Computed properties of Ti3Cr3Al2C4 (P-3m1)

Ti3Cr3Al2C4 was derived from Ti3Ta3Al2C4 (P-3m1; itself made from Ti3AlC2 by substitution) by replacing Ta by Cr.

The geometry is from PBEsol (420 eV cutoff) under symmetry constraints. Values from the machine-learned potential SevenNet-l3i5 follow a separate relaxation.

Computing times, on virtual CPUs of a shared Intel Xeon (Granite Rapids) server
Method | k-points | One run
PBEsol | 13×13×2 | 1.8 min on 2 CPUs
SevenNet-l3i5 | n/a | 1.2 s on 1 CPU
One run is the wall time to compute the 12-atom cell from scratch, at fixed geometry with those k-points, plus any analysis of its bands, orbitals and charges, which differs between methods.

The density of states is a broadened average over interpolated bands, and can be 20% or more from the value at the Fermi level itself. The formation energy's elemental references include diamond-cubic C. The spins were started parallel, and another order may lie lower.

The crystal is trigonal (P-3m1). Its primitive cell in extended XYZ format, in Å:
12
Lattice="2.5424 0 -1.4679 -2.5424 0 -1.4679 0 17.7493 0" pbc="T T T"
C -0.847 7.729 -1.468
C 0.847 16.44 -1.468
C -0.847 1.31 -1.468
C 0.847 10.02 -1.468
Al 0 13.428 0
Al 0 4.322 0
Ti 0.847 6.612 -1.468
Ti -0.847 11.137 -1.468
Ti 0 0 0
Cr -0.847 15.464 -1.468
Cr 0.847 2.286 -1.468
Cr 0 8.875 0

Property | PBEsol | SevenNet-l3i5
Formation energy (eV/atom) | −0.504 | −0.467
Spin moment per atom (μB) | 0.04 | n/a
Volume per atom (Å³) | 11.04 | 11.65
Bulk modulus (GPa) | n/a | 185
Density of states within 0.4 eV of E_F (states/eV per atom) | 0.62 | n/a

It has no band gap in PBEsol, and the states at the Fermi level are mainly Cr d and Ti d. r2SCAN in a DFT program has no result, as it didn't converge within the allowed steps.

At 0 K, SevenNet-l3i5 finds no imaginary vibration in a supercell of 48 atoms.